Relaxed structures: SiGeO4

Films of SiGeO4 with (100) faces were cut to different thicknesses. Each has the bulk's composition, and bare surfaces. Indices refer to the conventional cell of the ordered crystal (P21). The in-plane lattice was held at the bulk's, and all atoms relaxed.

SiGeO4 (P21), relaxed in LDA (SIESTA):
{"group": "P2_1", "cell": {"a": 4.66, "b": 8.051, "c": 4.941, "beta": 117.44}, "sites": [["Ge", "2a", 0.4786, 0.5636, 0.6662], ["O", "2a", 0.1639, 0.421, 0.578], ["O", "2a", 0.1869, 0.9917, 0.0048], ["O", "2a", 0.3843, 0.7597, 0.7457], ["O", "2a", 0.4077, 0.0787, 0.624], ["Si", "2a", 0.2034, 0.9353, 0.6955]]}

The (100) surface of SiGeO4 (P21), 4.4 Å film, relaxed in LDA (SIESTA):
12
Lattice="8.0521 0 0 0 4.9766 0 0 0 16.0331" pbc="T T F"
O 3.615 0.572 6.93
O 0.681 1.821 6.897
O 6.064 2.391 6.976
Si 7.527 2.674 7.678
O 7.642 4.275 7.721
Ge 4.667 1.766 7.794
Ge 0.641 0.605 8.239
O 3.616 3.073 8.312
Si 3.501 4.673 8.355
O 4.707 0.55 9.136
O 7.641 1.799 9.103
O 2.038 4.957 9.057
